Tetragonal Rh2PdSb from first principles

This crystal was built from Rh2PdSn (I4/mmm) by replacing Sn by Sb.

Structure relaxed by r2SCAN in our DFT code. Relaxed separately: PBEsol (our DFT code).

Computing times, on virtual CPUs of a shared AMD EPYC server
Method | k-points | One run
r2SCAN (our DFT code) | 14×14×14 | 69 s on 1 CPU
PBEsol (our DFT code) | 14×14×14 | 46 s on 1 CPU
OFR2 (VASP) | 14×14×14 | not given
HSE06 (our DFT code) | 11×11×11 | 33 s on 8 CPUs
One run is the wall time to compute the 4-atom cell from scratch, at fixed geometry with those k-points, plus any analysis of its bands, orbitals and charges, which differs between methods.

The plasma energy is the unscreened one, from the bands' slopes on the Fermi surface, which was sampled on a fine grid of its own, and not on the k-mesh. It is not the plasmon's energy, which is shifted by transitions between bands. Among metals that have been measured, Drude fits to optical data mostly come within 10% of such values for simple and noble metals. They are up to about 40% lower for transition metals and their compounds, and lower still for strongly correlated ones. The mean over directions is a root mean square. The product ρλ of resistivity and mean free path follows from the Fermi surface alone, which was sampled on a fine grid of its own, and not on the k-mesh. It assumes one mean free path λ for all electrons, and gives neither ρ nor λ by itself. The smaller it is, the less resistivity a thin film's or wire's surfaces add. As a guide to real films it is rough: among metals that have been measured, fits to resistivity against thickness match it for some, and are larger for most, at times tenfold. The mean over directions is a harmonic one.

Tetragonal, I4/mmm (No. 139), with a = 4.162 Å, c = 7.128 Å
Rh 4d (0, 1/2, 1/4)
Pd 2a (0, 0, 0)
Sb 2b (0, 0, 1/2)

Method | Formation energy (eV/atom) | Volume per atom (Å³) | Drude plasma energy (mean over directions), in eV | Resistivity times mean free path, ρλ (mean over directions), in 10⁻¹⁶ Ω m²
r2SCAN | −0.284 | 15.43 | 5.11 | 9.20
PBEsol | −0.278 | 15.16 | 4.97 | 9.06

It has no band gap in r2SCAN, and the states at the Fermi level are mainly Rh d and Pd d. It has none in HSE06 either.

At 0 K, PBEsol finds an imaginary vibration in a supercell of 500 atoms, which may only come from too few k-points, though PBEsol in the program VASP finds no imaginary vibration at the zone centre.